Relaxed structures: NaH

One point defect at a time was put into strained NaH: Na vacancy; H interstitial; O interstitial. The perfect cell has 32 atoms. Its lattice was held, and the atoms relaxed.

NaH (I4/mmm), under +1% of biaxial strain in the (001) plane, relaxed in PBE (VASP):
{"group": "I4/mmm", "cell": {"a": 3.455, "c": 4.797}, "sites": [["H", "2b", 0, 0, 0.5], ["Na", "2a", 0, 0, 0]]}

A neutral Na vacancy in NaH (I4/mmm), under +1% of biaxial strain in the (001) plane, 32-atom cell, spin-polarized, relaxed in PBE (VASP):
{"group": "I4/mmm", "cell": {"a": 9.773, "c": 9.595}, "sites": [["H", "4d", 0, 0.5, 0.25], ["H", "4e", 0, 0, 0.266], ["H", "8f", 0.25, 0.25, 0.25], ["H", "8i", 0, 0.2689, 0], ["H", "8j", 0, 0.2494, 0.5], ["Na", "2b", 0, 0, 0.5], ["Na", "4c", 0, 0.5, 0], ["Na", "8h", 0.2467, 0.2467, 0], ["Na", "16n", 0, 0.2456, 0.2457]]}

A neutral H interstitial in NaH (I4/mmm), under +1% of biaxial strain in the (001) plane, 32-atom cell, spin-polarized, relaxed in PBE (VASP):
33
Lattice="0 -6.9105 -4.7974 6.9105 0 -4.7974 6.9105 0 4.7974" pbc="T T T"
H 6.943 -6.909 -7.173
Na 8.612 -5.268 -7.156
Na 5.192 -5.203 -7.185
H 6.895 -3.465 -7.171
H 3.456 -6.845 -7.14
H 1.731 -5.208 -4.788
H 5.18 -5.208 -4.788
Na 6.914 -3.487 -4.775
H 5.249 -1.75 -4.806
H 8.628 -1.744 -4.789
Na 6.908 -0.006 -4.769
H 8.602 -5.232 -4.741
H 12.13 -5.232 -4.741
Na 10.366 -3.509 -4.733
H 3.456 -2.12 -3.255
H 3.456 -2.801 -2.794
H 6.878 -6.909 -2.376
Na 5.209 -5.268 -2.359
Na 8.63 -5.203 -2.388
H 6.927 -3.465 -2.374
H 10.366 -3.475 -2.411
Na 8.662 -1.752 -2.383
Na 12.07 -1.752 -2.383
H 10.366 -0.092 -2.38
Na 5.38 -1.649 -2.337
Na 10.366 -3.555 -0.144
Na 6.908 -3.487 0.023
H 5.194 -1.744 0.008
H 8.572 -1.75 -0.009
Na 3.456 -0.027 0.019
Na 6.914 -0.006 0.028
Na 10.366 -0.028 0.034
Na 8.442 -1.649 2.46

A neutral O interstitial in NaH (I4/mmm), under +1% of biaxial strain in the (001) plane, 32-atom cell, relaxed in PBE (VASP):
33
Lattice="0 -6.9105 -4.7974 6.9105 0 -4.7974 6.9105 0 4.7974" pbc="T T T"
Na 5.288 -5.235 -7.162
H 7.011 -3.526 -7.145
H 7.852 -5.235 -5.324
H 1.818 -5.235 -4.815
H 5.327 -5.235 -4.782
O 8.682 -5.235 -4.815
Na 10.378 -3.552 -4.795
Na 3.539 -3.496 -4.808
H 5.241 -1.749 -4.773
Na 6.961 -3.323 -4.695
Na 1.947 -5.235 -2.501
Na 5.294 -5.235 -2.392
Na 8.694 -5.235 -2.446
H 3.565 -3.499 -2.421
H 6.971 -3.467 -2.355
H 10.447 -3.507 -2.382
Na 1.816 -1.796 -2.365
Na 5.233 -1.765 -2.371
Na 8.726 -1.764 -2.365
Na 12.144 -1.795 -2.371
H 3.537 -0.052 -2.382
H 7.011 -0.034 -2.347
H 5.262 -5.235 0.018
Na 6.976 -3.539 0.018
H 5.241 -1.811 0.025
H 8.708 -1.829 0.031
H 1.797 -1.73 0.031
Na 3.539 -0.064 -0.01
Na 0.066 -0.021 0.018
Na 10.378 -0.007 0.002
Na 6.961 -0.237 0.102
H 3.565 -0.061 2.376
H 6.971 -0.093 2.442
